Li4ReWS6 (R-3)

Li4ReWS6 was modelled from Li2ReO3 (R3c) by replacing O by S, then making a 1 + 1 superlattice of Re and W (0001) planes.

r2SCAN: meta-GGA DFT (VASP), gave the structure
PBEsol: plane-wave DFT (Quantum ESPRESSO), relaxed for itself
PET-OMat-S: machine-learned potential, relaxed for itself

Computing times, on virtual CPUs of a shared Intel Xeon server
Method | k-points | One run
r2SCAN (VASP) | 6×6×6 | not given
r2SCAN (GPAW) | 6×6×6 | 3.1 min on 8 CPUs
PBEsol (Quantum ESPRESSO) | 6×6×6 | not given
OFR2 (VASP) | 6×6×6 | not given
PET-OMat-S | n/a | under 1 s on 1 CPU
One run is the wall time to compute the 12-atom cell from scratch, at fixed geometry with those k-points, plus any analysis of its bands, orbitals and charges, which differs between methods.

The formation energy's elemental references include the S8 molecule. The density of states is a broadened average over interpolated bands, and can be 20% or more from the value at the Fermi level itself.

{"space_group": "R-3 (No. 148, hexagonal axes)", "abc_angstrom": [6.059, 6.059, 16.931], "angles": [90, 90, 120], "sites": [["Li", "6c", 0, 0, 0.327], ["Li", "6c", 0, 0, 0.1741], ["S", "18f", 0.0169, 0.3337, 0.0835], ["W", "3a", 0, 0, 0], ["Re", "3b", 0, 0, 0.5]]}

Formation energy (eV/atom): r2SCAN gives −0.906, PBEsol gives −0.832, PET-OMat-S gives −0.762
Volume per atom (Å³): r2SCAN gives 14.95, PBEsol gives 14.57, PET-OMat-S gives 15.12
Bulk modulus (GPa): PET-OMat-S gives 84
Density of states within 0.4 eV of E_F (states/eV per atom): r2SCAN gives 0.48, PBEsol gives 0.48

It has no band gap in r2SCAN, and the states at the Fermi level are mainly Re d and W d. The hybrid HSE06 in the program VASP has no result, as it failed a test of convergence.

At 0 K, PET-OMat-S finds no imaginary vibration at the zone centre.